Relaxed structures: BiOF

The crystal structure of BiOF was changed from P4/nmm to P21/c, Fdd2 or R-3m. The composition was held, and the atoms and the lattice relaxed within each structure's symmetry.

BiOF (P4/nmm), unstable to distortion according to a learned potential, relaxed in r2SCAN (VASP):
{"group": "P4/nmm", "origin": 2, "cell": {"a": 3.746, "c": 6.207}, "sites": [["Bi", "2c", 0.25, 0.25, 0.7914], ["F", "2c", 0.25, 0.25, 0.348], ["O", "2a", 0.25, 0.75, 0]]}

BiOF (P4/nmm), unstable to distortion according to a learned potential, relaxed in PBEsol (VASP):
{"group": "P4/nmm", "origin": 2, "cell": {"a": 3.737, "c": 6.155}, "sites": [["Bi", "2c", 0.25, 0.25, 0.7893], ["F", "2c", 0.25, 0.25, 0.3511], ["O", "2a", 0.25, 0.75, 0]]}

BiOF (P4/nmm), unstable to distortion according to a learned potential, relaxed in LDA (CP2K):
{"group": "P4/nmm", "origin": 2, "cell": {"a": 3.722, "c": 6.12}, "sites": [["Bi", "2c", 0.25, 0.25, 0.7878], ["F", "2c", 0.25, 0.25, 0.3469], ["O", "2a", 0.25, 0.75, 0]]}

BiOF (Pbcm), unstable to distortion according to a learned potential, relaxed in r2SCAN (VASP):
{"group": "Pbcm", "cell": {"a": 6.205, "b": 5.356, "c": 5.314}, "sites": [["Bi", "4d", 0.2925, 0.5143, 0.75], ["F", "4d", 0.1486, 0.5452, 0.25], ["O", "4c", 0.496, 0.25, 0]]}

BiOF (Pbcm), unstable to distortion according to a learned potential, relaxed in PBEsol (VASP):
{"group": "Pbcm", "cell": {"a": 6.131, "b": 5.377, "c": 5.309}, "sites": [["Bi", "4d", 0.2907, 0.5162, 0.75], ["F", "4d", 0.1438, 0.5504, 0.25], ["O", "4c", 0.4931, 0.25, 0]]}

BiOF (Pbcm), unstable to distortion according to a learned potential, relaxed in LDA (CP2K):
{"group": "Pbcm", "cell": {"a": 6.109, "b": 5.306, "c": 5.271}, "sites": [["Bi", "4d", 0.2883, 0.5099, 0.75], ["F", "4d", 0.1501, 0.5324, 0.25], ["O", "4c", 0.4954, 0.25, 0]]}

BiOF (Fddd), relaxed in r2SCAN (VASP):
{"group": "Fddd", "origin": 2, "cell": {"a": 7.993, "b": 8.21, "c": 11.414}, "sites": [["Bi", "16f", 0.125, 0.3425, 0.625], ["F", "16g", 0.125, 0.125, 0.2578], ["O", "16g", 0.125, 0.125, 0.5061]]}

BiOF (Fddd), relaxed in PBEsol (VASP):
{"group": "Fddd", "origin": 2, "cell": {"a": 7.945, "b": 8.201, "c": 11.343}, "sites": [["Bi", "16f", 0.125, 0.3434, 0.625], ["F", "16g", 0.125, 0.125, 0.2558], ["O", "16g", 0.125, 0.125, 0.505]]}

BiOF (Fddd), relaxed in LDA (CP2K):
{"group": "Fddd", "origin": 2, "cell": {"a": 7.955, "b": 8.094, "c": 11.273}, "sites": [["Bi", "16f", 0.125, 0.3466, 0.625], ["F", "16g", 0.125, 0.125, 0.2542], ["O", "16g", 0.125, 0.125, 0.5042]]}

BiOF (R-3m), relaxed in r2SCAN (VASP):
{"group": "R-3m", "cell": {"a": 3.985, "c": 20.221}, "sites": [["Bi", "6c", 0, 0, 0.239], ["F", "6c", 0, 0, 0.3789], ["O", "6c", 0, 0, 0.1284]]}

BiOF (R-3m), relaxed in LDA (CP2K):
{"group": "R-3m", "cell": {"a": 3.958, "c": 19.91}, "sites": [["Bi", "6c", 0, 0, 0.2405], ["F", "6c", 0, 0, 0.3768], ["O", "6c", 0, 0, 0.1275]]}
